Relaxed structures: NbCr4Ga

One point defect at a time was put into NbCr4Ga: Cr-on-Ga antisite; Nb vacancy. The perfect cell has 24 atoms. Its lattice was held, and the atoms relaxed.

A neutral Cr-on-Ga antisite in NbCr4Ga (F-43m), 24-atom cell, spin-polarized, relaxed in r2SCAN:
{"group": "P-43m", "cell": {"a": 6.794}, "sites": [["Cr", "1b", 0.5, 0.5, 0.5], ["Cr", "4e", 0.1258, 0.1258, 0.1258], ["Cr", "12i", 0.124, 0.3738, 0.3738], ["Ga", "3d", 0, 0, 0.5], ["Nb", "4e", 0.2501, 0.2501, 0.7499]]}

A neutral Cr-on-Ga antisite in NbCr4Ga (F-43m), 24-atom cell, spin-polarized, relaxed in PBEsol:
{"group": "P-43m", "cell": {"a": 6.757}, "sites": [["Cr", "1b", 0.5, 0.5, 0.5], ["Cr", "4e", 0.1261, 0.1261, 0.1261], ["Cr", "12i", 0.1249, 0.3748, 0.3748], ["Ga", "3d", 0, 0, 0.5], ["Nb", "4e", 0.2499, 0.2499, 0.7501]]}

A neutral Cr-on-Ga antisite in NbCr4Ga (F-43m), 24-atom cell, spin-polarized, relaxed in r2SCAN+rVV10:
{"group": "P-43m", "cell": {"a": 6.778}, "sites": [["Cr", "1b", 0.5, 0.5, 0.5], ["Cr", "4e", 0.1258, 0.1258, 0.1258], ["Cr", "12i", 0.124, 0.3738, 0.3738], ["Ga", "3d", 0, 0, 0.5], ["Nb", "4e", 0.2501, 0.2501, 0.7499]]}

A neutral Nb vacancy in NbCr4Ga (F-43m), 24-atom cell, relaxed in r2SCAN:
{"group": "P-43m", "cell": {"a": 6.794}, "sites": [["Cr", "4e", 0.3753, 0.3753, 0.3753], ["Cr", "12i", 0.1243, 0.1243, 0.3736], ["Ga", "4e", 0.2469, 0.2469, 0.7531], ["Nb", "3c", 0, 0.5, 0.5]]}

A neutral Nb vacancy in NbCr4Ga (F-43m), 24-atom cell, relaxed in PBEsol:
{"group": "P-43m", "cell": {"a": 6.757}, "sites": [["Cr", "4e", 0.3751, 0.3751, 0.3751], ["Cr", "12i", 0.1243, 0.1243, 0.3741], ["Ga", "4e", 0.2462, 0.2462, 0.7538], ["Nb", "3c", 0, 0.5, 0.5]]}

A neutral Nb vacancy in NbCr4Ga (F-43m), 24-atom cell, relaxed in r2SCAN+rVV10:
{"group": "P-43m", "cell": {"a": 6.778}, "sites": [["Cr", "4e", 0.3753, 0.3753, 0.3753], ["Cr", "12i", 0.1242, 0.1242, 0.3734], ["Ga", "4e", 0.2469, 0.2469, 0.7531], ["Nb", "3c", 0, 0.5, 0.5]]}
